Trigonal BaSrMn2F12 from first principles

BaSrMn2F12 was modelled from SrMnF6 (R-3m) by replacing 50% of the Sr by Ba in an ordered pattern.

PBEsol: plane-wave DFT (VASP), gave the structure
HSE06: hybrid DFT (our DFT code), at the PBEsol geometry
SevenNet-l3i5: machine-learned potential, relaxed for itself

Computing times, on virtual CPUs of a shared AMD EPYC server
Method | k-points | One run
PBEsol (VASP) | 5×5×5 | not given
r2SCAN (our DFT code) | 5×5×5 | 54 s on 1 CPU
RS-DDH (our DFT code) | 3×3×3 | 86 s on 2 CPUs
HSE06 (our DFT code) | 3×3×3 | 82 s on 2 CPUs
SevenNet-l3i5 | n/a | under 1 s on 1 CPU
One run is the wall time to compute the 16-atom cell from scratch, at fixed geometry with those k-points, plus any analysis of its bands, orbitals and charges, which differs between methods. One run of RS-DDH (our DFT code) leaves out the run for its permittivity. Semilocal runs correct the energies, forces and stresses of HSE06 (our DFT code) for a coarse k-mesh, and a single run's time leaves them out.

The formation energy's elemental references include antiferromagnetic fcc Mn. The HSE06 k-mesh is coarse, which can put its gap about 0.05 eV off. Bulk BaSrMn2F12 was computed with parallel spins. At its relaxed geometry under PBEsol, one antiparallel start ends within 15 meV per magnetic atom, so the true order is left open.

{"space_group": "R-3m (No. 166, hexagonal axes)", "abc_angstrom": [7.223, 7.223, 13.719], "angles": [90, 90, 120], "sites": [["F", "18h", 0.2187, 0.4373, 0.0045], ["F", "18h", 0.1165, 0.2329, 0.1787], ["Mn", "6c", 0, 0, 0.2567], ["Ba", "3a", 0, 0, 0], ["Sr", "3b", 0, 0, 0.5]]}

Band gap (eV): PBEsol gives 2.23, HSE06 gives 5.21
Formation energy (eV/atom): PBEsol gives −3.020
Spin moment per atom (μB): PBEsol gives 0.37, HSE06 gives 0.38
Volume per atom (Å³): PBEsol gives 12.91, SevenNet-l3i5 gives 13.94

In PBEsol the valence edge is mainly Mn d and F p; the conduction edge is mainly Mn d. The hybrid RS-DDH in our DFT code disagrees on the band gap, giving 6.86 eV. PBEsol+DMFT in the program w2dynamics has no result, as its Monte Carlo chains stayed in different states.

At 0 K, PBEsol finds a vibration that is very soft or unstable, though PBEsol in our DFT code finds no imaginary vibration at the zone centre.